Relaxed structures: TiRuO3

The crystal structure of TiRuO3 was changed from R3c to R-3 or Cc. The composition was held, and the atoms and the lattice relaxed within each structure's symmetry.

TiRuO3 (R3c), relaxed in r2SCAN (VASP):
{"group": "R3c", "cell": {"a": 4.881, "c": 14.938}, "sites": [["O", "18b", 0.002, 0.3487, 0.0828], ["Ru", "6a", 0, 0, 0.1601], ["Ti", "6a", 0, 0, 0.3414]]}

TiRuO3 (R3c), relaxed in PBE+U (SIESTA):
{"group": "R3c", "cell": {"a": 4.93, "c": 15.097}, "sites": [["O", "18b", 0.0144, 0.3344, 0.4164], ["Ru", "6a", 0, 0, 0.1597], ["Ti", "6a", 0, 0, 0.3412]]}

TiRuO3 (R-3), relaxed in PBE (Quantum ESPRESSO):
{"group": "R-3", "cell": {"a": 5.306, "c": 12.977}, "sites": [["O", "18f", 0.006, 0.6792, 0.7517], ["Ru", "6c", 0, 0, 0.3402], ["Ti", "6c", 0, 0, 0.1542]]}

TiRuO3 (R-3), relaxed in PBE+U (SIESTA):
{"group": "R-3", "cell": {"a": 5.362, "c": 12.939}, "sites": [["O", "18f", 0.0049, 0.6818, 0.7515], ["Ru", "6c", 0, 0, 0.3418], ["Ti", "6c", 0, 0, 0.1532]]}

TiRuO3 (Cc), relaxed in PBE (Quantum ESPRESSO):
{"group": "Cc", "cell": {"a": 8.776, "b": 4.754, "c": 5.841, "beta": 121.39}, "sites": [["O", "4a", 0.006, 0.0833, 0.2465], ["O", "4a", 0.1657, 0.4179, 0.7646], ["O", "4a", 0.3322, 0.1036, 0.2359], ["Ru", "4a", 0.417, 0.2462, 0.98], ["Ti", "4a", 0.0791, 0.2593, 0.023]]}

TiRuO3 (Cc), relaxed in PBE+U (SIESTA):
{"group": "Cc", "cell": {"a": 8.834, "b": 4.807, "c": 5.856, "beta": 121.45}, "sites": [["O", "4a", 0.0064, 0.0804, 0.2478], ["O", "4a", 0.1643, 0.4175, 0.7642], ["O", "4a", 0.3324, 0.1032, 0.2358], ["Ru", "4a", 0.4153, 0.2468, 0.9778], ["Ti", "4a", 0.0816, 0.2576, 0.0245]]}
